Relaxed structures: SrSbO3

In SrSbO3, every Sr atom was replaced by Ca or Pb. Each began in the structure of SrSbO3, and the atoms and the lattice relaxed within its symmetry.

SrSbO3 (Pm-3m), unstable to distortion according to a learned potential, relaxed in PBE (Quantum ESPRESSO):
{"group": "Pm-3m", "cell": {"a": 4.226}, "sites": [["O", "3c", 0, 0.5, 0.5], ["Sb", "1b", 0.5, 0.5, 0.5], ["Sr", "1a", 0, 0, 0]]}

CaSbO3 (Pm-3m), unstable to distortion according to a learned potential, relaxed in PBE (Quantum ESPRESSO):
{"group": "Pm-3m", "cell": {"a": 4.187}, "sites": [["Ca", "1a", 0, 0, 0], ["O", "3c", 0, 0.5, 0.5], ["Sb", "1b", 0.5, 0.5, 0.5]]}

PbSbO3 (Pm-3m), unstable to distortion according to a learned potential, relaxed in PBE (Quantum ESPRESSO):
{"group": "Pm-3m", "cell": {"a": 4.23}, "sites": [["O", "3c", 0, 0.5, 0.5], ["Pb", "1a", 0, 0, 0], ["Sb", "1b", 0.5, 0.5, 0.5]]}

CaSbO3 (Pm-3m), held on the lattice of SrSbO3, relaxed in PBE (Quantum ESPRESSO):
{"group": "Pm-3m", "cell": {"a": 4.226}, "sites": [["Ca", "1a", 0, 0, 0], ["O", "3c", 0, 0.5, 0.5], ["Sb", "1b", 0.5, 0.5, 0.5]]}
